Relaxed structures: ZrTaC2

In ZrTaC2, one Zr atom in 7 was replaced by Mn, Y or Hf. All runs used one cell of 28 atoms, in which the atoms and the lattice relaxed.

Mn substituting for Zr in ZrTaC2 (R-3m), 1 in 7, spin-polarized, relaxed in PBE (Quantum ESPRESSO):
{"group": "R-3", "cell": {"a": 8.504, "c": 15.863}, "sites": [["C", "6c", 0, 0, 0.2541], ["C", "18f", 0.0448, 0.2295, 0.4137], ["C", "18f", 0.0472, 0.2386, 0.9212], ["Mn", "3b", 0, 0, 0.5], ["Ta", "3a", 0, 0, 0], ["Ta", "18f", 0.0505, 0.2358, 0.6654], ["Zr", "18f", 0.0498, 0.2413, 0.1671]]}

Y substituting for Zr in ZrTaC2 (R-3m), 1 in 7, relaxed in PBE (Quantum ESPRESSO):
{"group": "R-3", "cell": {"a": 8.584, "c": 16.028}, "sites": [["C", "6c", 0, 0, 0.2456], ["C", "18f", 0.0471, 0.8096, 0.4211], ["C", "18f", 0.0492, 0.8052, 0.9101], ["Ta", "3b", 0, 0, 0.5], ["Ta", "18f", 0.049, 0.8106, 0.1666], ["Y", "3a", 0, 0, 0], ["Zr", "18f", 0.0467, 0.8097, 0.6668]]}

Hf substituting for Zr in ZrTaC2 (R-3m), 1 in 7, relaxed in PBE (Quantum ESPRESSO):
{"group": "R-3", "cell": {"a": 8.548, "c": 15.921}, "sites": [["C", "6c", 0, 0, 0.2456], ["C", "18f", 0.0472, 0.8107, 0.9126], ["C", "18f", 0.0478, 0.8096, 0.4213], ["Hf", "3a", 0, 0, 0], ["Ta", "3b", 0, 0, 0.5], ["Ta", "18f", 0.0476, 0.8096, 0.1667], ["Zr", "18f", 0.0479, 0.8096, 0.6667]]}
